Crystal record: Ba2ZrTaO6 (P4/mmm)

The starting structure is that of BaZrO3 (Pm-3m), with half of the Zr replaced by Ta in one ordered arrangement.

Method
Structure relaxed by PBE in the program Quantum ESPRESSO. Relaxed separately: the machine-learned potential MACE-MPA-0.

Computing times, on virtual CPUs of a shared server
Method | k-points | One run
PBE (Quantum ESPRESSO) | 8×8×4 | 1.9 min on 6 CPUs
LAK (VASP) | 8×8×4 | not given
MACE-MPA-0 | n/a | under 1 s on 1 CPU
One run is the wall time to compute the 10-atom cell from scratch, at fixed geometry with those k-points, plus any analysis of its bands, orbitals and charges, which differs between methods.

The density of states is a broadened average over interpolated bands, and can be 20% or more from the value at the Fermi level itself. The k-mesh alone can make changes of about 3% in the density of states, so its trend here is hardly resolved.

Structure
The crystal is tetragonal (P4/mmm). Its primitive cell in POSCAR format:
Ba2ZrTaO6
1.0
4.1719 0 0
0 0 -4.1719
0 8.3748 0
O Zr Ba Ta
6 1 2 1
Direct
0 0.5 0
0.5 0 0
0.5 0.5 0.7574
0 0.5 0.5
0.5 0 0.5
0.5 0.5 0.2426
0.5 0.5 0.5
0 0 0.7499
0 0 0.2501
0.5 0.5 0

Properties
Property | Method and value
Formation energy (eV/atom) | PBE gives −3.066, MACE-MPA-0 gives −3.179
Volume per atom (Å³) | PBE gives 14.58, MACE-MPA-0 gives 14.77
Bulk modulus (GPa) | MACE-MPA-0 gives 152
Density of states at E_F (states/eV per atom) | PBE gives 0.20
Shear modulus (GPa) | MACE-MPA-0 gives 77
Debye temperature from elasticity (K) | MACE-MPA-0 gives 442
Highest phonon at Γ (cm⁻¹) | MACE-MPA-0 gives 520

It has no band gap in PBE, and the states at the Fermi level are mainly Ta d and Zr d. Local-orbital PBEsol in the program SIESTA disagrees on the shear modulus, giving 100 GPa.

Stability
At 0 K, local-orbital PBEsol in the program SIESTA finds no imaginary vibration at the zone centre.